Relaxed structures: Al2S3

One point defect at a time was put into Al2S3: Al vacancy; S vacancy; H interstitial. The perfect cell has 40 atoms. Its lattice was held, and the atoms relaxed.

A neutral Al vacancy in Al2S3 (R-3c), 40-atom cell, relaxed in PBEsol:
{"group": "R3", "cell": {"a": 12.048, "c": 16.305}, "sites": [["Al", "3a", 0, 0, 0.1509], ["Al", "3a", 0, 0, 0.3508], ["Al", "3a", 0, 0, 0.6635], ["Al", "9b", 0.0011, 0.4961, 0.6495], ["Al", "9b", 0.1662, 0.3351, 0.1823], ["Al", "9b", 0.1677, 0.8266, 0.4858], ["Al", "9b", 0.1683, 0.3392, 0.6789], ["S", "9b", 0.0015, 0.153, 0.2505], ["S", "9b", 0.007, 0.8422, 0.7467], ["S", "9b", 0.0113, 0.6753, 0.581], ["S", "9b", 0.0122, 0.3351, 0.0852], ["S", "9b", 0.0125, 0.1775, 0.5851], ["S", "9b", 0.0167, 0.8361, 0.0829], ["S", "9b", 0.1657, 0.6803, 0.0839], ["S", "9b", 0.1691, 0.4889, 0.5836]]}

A neutral S vacancy in Al2S3 (R-3c), 40-atom cell, relaxed in PBEsol:
{"group": "C2", "cell": {"a": 12.905, "b": 12.048, "c": 8.828, "beta": 95.39}, "sites": [["Al", "4c", 0.0982, 0.2486, 0.9002], ["Al", "4c", 0.0988, 0.2485, 0.4015], ["Al", "4c", 0.0991, 0.7473, 0.9021], ["Al", "4c", 0.1053, 0.7639, 0.3925], ["Al", "4c", 0.1101, 0.5145, 0.573], ["Al", "4c", 0.1511, 0.4983, 0.0953], ["Al", "4c", 0.1534, 0.9984, 0.1024], ["Al", "4c", 0.1556, 0.9985, 0.5957], ["S", "2a", 0, 0.4007, 0], ["S", "2a", 0, 0.9008, 0], ["S", "2b", 0, 0.0943, 0.5], ["S", "4c", 0.0749, 0.8204, 0.6499], ["S", "4c", 0.0751, 0.3261, 0.6509], ["S", "4c", 0.0751, 0.6706, 0.158], ["S", "4c", 0.0776, 0.1719, 0.1529], ["S", "4c", 0.1682, 0.5743, 0.8406], ["S", "4c", 0.1709, 0.4232, 0.3443], ["S", "4c", 0.1739, 0.0742, 0.848], ["S", "4c", 0.1809, 0.9276, 0.349], ["S", "4c", 0.243, 0.6525, 0.498], ["S", "4c", 0.2498, 0.8449, 0.0021]]}

A neutral H interstitial in Al2S3 (R-3c), 40-atom cell, relaxed in PBEsol:
41
Lattice="0 -6.9561 -5.4351 -6.0242 3.4781 -5.4351 6.0242 3.4781 -5.4351" pbc="T T T"
Al 0.044 -0.025 -13.855
S 0.902 -1.594 -12.274
S -1.835 0.019 -12.282
S 0.954 1.612 -12.254
Al -3.001 -1.719 -11.177
Al 2.967 -1.702 -11.228
Al 0.016 3.506 -11.156
Al 0.008 0.026 -10.651
S -3.92 -3.319 -9.565
S 2.138 -3.305 -9.564
S -1.154 -1.722 -9.57
S -3.933 -0.122 -9.568
S 2.101 -0.123 -9.559
S -0.921 1.906 -9.564
S 1.857 3.502 -9.558
S -0.916 5.107 -9.562
S 4.965 -1.621 -9.459
Al 0.029 -3.469 -8.49
Al -3.015 1.757 -8.461
Al 3.025 1.752 -8.458
H 5.576 -0.876 -8.388
Al -2.989 -1.721 -7.962
Al 0.001 3.478 -7.965
Al 2.979 -1.726 -7.928
S 0.944 -5.066 -6.87
S -1.833 -3.479 -6.883
S 0.907 -1.829 -6.876
S -2.083 0.163 -6.853
S -4.853 1.755 -6.853
S 1.177 1.754 -6.854
S -2.089 3.353 -6.856
S 3.947 0.158 -6.83
S 3.947 3.367 -6.841
Al 0 0.036 -5.729
Al 0.047 -3.415 -5.347
Al -3.008 1.758 -5.249
Al 3.019 1.768 -5.244
S -0.906 -1.593 -4.13
S 1.849 0.022 -4.138
S -0.916 1.616 -4.142
Al 0.001 0.014 -2.534
